Relaxed structures: Sn4SiC3

Hydrostatic pressure was applied to Sn4SiC3. The atoms and the lattice relaxed at each pressure.

Sn4SiC3 (Pmm2), unstable to distortion according to a learned potential, relaxed in rVV10:
{"group": "Pmm2", "cell": {"a": 3.017, "b": 3.569, "c": 14.504}, "sites": [["C", "1b", 0, 0.5, 0.8634], ["C", "1c", 0.5, 0, 0.0655], ["C", "1d", 0.5, 0.5, 0.8095], ["Si", "1a", 0, 0, 0.5427], ["Sn", "1a", 0, 0, 0.9621], ["Sn", "1b", 0, 0.5, 0.3888], ["Sn", "1c", 0.5, 0, 0.7078], ["Sn", "1d", 0.5, 0.5, 0.1604]]}

Sn4SiC3 (Pmm2), at 0.5 GPa, relaxed in rVV10:
{"group": "Pmm2", "cell": {"a": 3.014, "b": 3.555, "c": 14.447}, "sites": [["C", "1b", 0, 0.5, 0.8636], ["C", "1c", 0.5, 0, 0.0663], ["C", "1d", 0.5, 0.5, 0.8095], ["Si", "1a", 0, 0, 0.5421], ["Sn", "1a", 0, 0, 0.9626], ["Sn", "1b", 0, 0.5, 0.387], ["Sn", "1c", 0.5, 0, 0.7073], ["Sn", "1d", 0.5, 0.5, 0.1615]]}

Sn4SiC3 (Pmm2), at 1 GPa, relaxed in rVV10:
{"group": "Pmm2", "cell": {"a": 3.013, "b": 3.539, "c": 14.39}, "sites": [["C", "1b", 0, 0.5, 0.8639], ["C", "1c", 0.5, 0, 0.067], ["C", "1d", 0.5, 0.5, 0.8095], ["Si", "1a", 0, 0, 0.5419], ["Sn", "1a", 0, 0, 0.9632], ["Sn", "1b", 0, 0.5, 0.3851], ["Sn", "1c", 0.5, 0, 0.707], ["Sn", "1d", 0.5, 0.5, 0.1624]]}

Sn4SiC3 (Pmm2), at 1.5 GPa, relaxed in rVV10:
{"group": "Pmm2", "cell": {"a": 3.01, "b": 3.525, "c": 14.344}, "sites": [["C", "1b", 0, 0.5, 0.8641], ["C", "1c", 0.5, 0, 0.0676], ["C", "1d", 0.5, 0.5, 0.8096], ["Si", "1a", 0, 0, 0.5417], ["Sn", "1a", 0, 0, 0.9636], ["Sn", "1b", 0, 0.5, 0.3835], ["Sn", "1c", 0.5, 0, 0.7067], ["Sn", "1d", 0.5, 0.5, 0.1632]]}

Sn4SiC3 (Pmm2), at 2 GPa, relaxed in rVV10:
{"group": "Pmm2", "cell": {"a": 3.006, "b": 3.514, "c": 14.308}, "sites": [["C", "1b", 0, 0.5, 0.8641], ["C", "1c", 0.5, 0, 0.0681], ["C", "1d", 0.5, 0.5, 0.8096], ["Si", "1a", 0, 0, 0.5414], ["Sn", "1a", 0, 0, 0.9639], ["Sn", "1b", 0, 0.5, 0.3825], ["Sn", "1c", 0.5, 0, 0.7064], ["Sn", "1d", 0.5, 0.5, 0.1639]]}
